Relaxed structures: Cu2InFeSe4

In Cu2InFeSe4, one Cu atom in 8 was replaced by Ag or Cd. All runs used one cell of 32 atoms, in which the atoms and the lattice relaxed.

Ag substituting for Cu in Cu2InFeSe4 (I-42m), 1 in 8, spin-polarized, relaxed in r2SCAN:
{"group": "I-4", "cell": {"a": 8.11, "c": 22.612}, "sites": [["Ag", "2b", 0, 0, 0.5], ["Cu", "2a", 0, 0, 0], ["Cu", "2c", 0, 0.5, 0.25], ["Cu", "2d", 0, 0.5, 0.75], ["Cu", "4e", 0, 0, 0.2528], ["Cu", "4f", 0, 0.5, 0.0022], ["Fe", "8g", 0.2463, 0.2477, 0.1267], ["In", "8g", 0.2463, 0.2478, 0.8736], ["Se", "8g", 0.0146, 0.7481, 0.309], ["Se", "8g", 0.0151, 0.2488, 0.0589], ["Se", "8g", 0.0163, 0.7532, 0.8061], ["Se", "8g", 0.0173, 0.2668, 0.5636]]}

Ag substituting for Cu in Cu2InFeSe4 (I-42m), 1 in 8, spin-polarized, relaxed in PBEsol:
{"group": "I-4", "cell": {"a": 8.024, "c": 22.275}, "sites": [["Ag", "2b", 0, 0, 0.5], ["Cu", "2a", 0, 0, 0], ["Cu", "2c", 0, 0.5, 0.25], ["Cu", "2d", 0, 0.5, 0.75], ["Cu", "4e", 0, 0, 0.2526], ["Cu", "4f", 0, 0.5, 0.0022], ["Fe", "8g", 0.2459, 0.2477, 0.1267], ["In", "8g", 0.2465, 0.248, 0.8736], ["Se", "8g", 0.0187, 0.7481, 0.3086], ["Se", "8g", 0.0189, 0.2487, 0.0585], ["Se", "8g", 0.0204, 0.7528, 0.8058], ["Se", "8g", 0.0216, 0.2664, 0.563]]}

Cd substituting for Cu in Cu2InFeSe4 (I-42m), 1 in 8, spin-polarized, relaxed in r2SCAN:
{"group": "I-4", "cell": {"a": 8.137, "c": 22.603}, "sites": [["Cd", "2b", 0, 0, 0.5], ["Cu", "2a", 0, 0, 0], ["Cu", "2c", 0, 0.5, 0.25], ["Cu", "2d", 0, 0.5, 0.75], ["Cu", "4e", 0, 0, 0.2527], ["Cu", "4f", 0, 0.5, 0.0038], ["Fe", "8g", 0.2449, 0.2483, 0.1272], ["In", "8g", 0.2425, 0.7538, 0.1278], ["Se", "8g", 0.0133, 0.269, 0.5641], ["Se", "8g", 0.0145, 0.7482, 0.3088], ["Se", "8g", 0.0157, 0.248, 0.0589], ["Se", "8g", 0.0166, 0.7528, 0.8061]]}

Cd substituting for Cu in Cu2InFeSe4 (I-42m), 1 in 8, spin-polarized, relaxed in PBEsol:
{"group": "I-4", "cell": {"a": 8.044, "c": 22.348}, "sites": [["Cd", "2b", 0, 0, 0.5], ["Cu", "2a", 0, 0, 0], ["Cu", "2c", 0, 0.5, 0.25], ["Cu", "2d", 0, 0.5, 0.75], ["Cu", "4e", 0, 0, 0.2528], ["Cu", "4f", 0, 0.5, 0.0037], ["Fe", "8g", 0.2451, 0.2483, 0.1271], ["In", "8g", 0.2422, 0.754, 0.1277], ["Se", "8g", 0.0172, 0.2704, 0.5642], ["Se", "8g", 0.0185, 0.748, 0.3084], ["Se", "8g", 0.0199, 0.2479, 0.0585], ["Se", "8g", 0.0208, 0.753, 0.8055]]}
